Relaxed structures: DyOF

Films of DyOF with (0001) faces were cut to different thicknesses. Each has the bulk's composition, and bare surfaces. The in-plane lattice was held at the bulk's, and all atoms relaxed.

DyOF (R-3m), spin-polarized, relaxed in r2SCAN (VASP):
{"group": "R-3m", "cell": {"a": 3.818, "c": 18.943}, "sites": [["Dy", "6c", 0, 0, 0.2416], ["F", "6c", 0, 0, 0.3703], ["O", "6c", 0, 0, 0.121]]}

DyOF (R-3m), spin-polarized, relaxed in OFR2 (VASP):
{"group": "R-3m", "cell": {"a": 3.79, "c": 18.883}, "sites": [["Dy", "6c", 0, 0, 0.2413], ["F", "6c", 0, 0, 0.3696], ["O", "6c", 0, 0, 0.1219]]}

The (0001) surface of DyOF (R-3m), 6.3 Å film, spin-polarized, relaxed in PBEsol (our DFT code):
6
Lattice="3.7856 0 0 -1.8928 3.2784 0 0 0 17.6233" pbc="T T F"
O 0 2.186 6.532
Dy 0 0 7.109
F 1.893 1.093 8.178
F 0 0 9.446
Dy 1.893 1.093 10.514
O 0 2.186 11.092

The (0001) surface of DyOF (R-3m), 6.3 Å film, spin-polarized, relaxed in r2SCAN (VASP):
6
Lattice="3.8179 0 0 -1.9089 3.3064 0 0 0 17.6233" pbc="T T F"
O 0 2.204 6.553
Dy 0 0 7.11
F 1.909 1.102 8.173
F 0 0 9.45
Dy 1.909 1.102 10.514
O 0 2.204 11.07

The (0001) surface of DyOF (R-3m), 12.6 Å film, spin-polarized, relaxed in PBEsol (our DFT code):
12
Lattice="3.7856 0 0 -1.8928 3.2784 0 0 0 23.925" pbc="T T F"
O 0 2.186 6.533
Dy 0 0 7.111
F 1.893 1.093 8.159
F 0 0 9.485
Dy 1.893 1.093 10.558
O 0 2.186 11.118
O 1.893 1.093 12.807
Dy 0 2.186 13.367
F 0 0 14.44
F 0 2.186 15.766
Dy 0 0 16.814
O 1.893 1.093 17.392
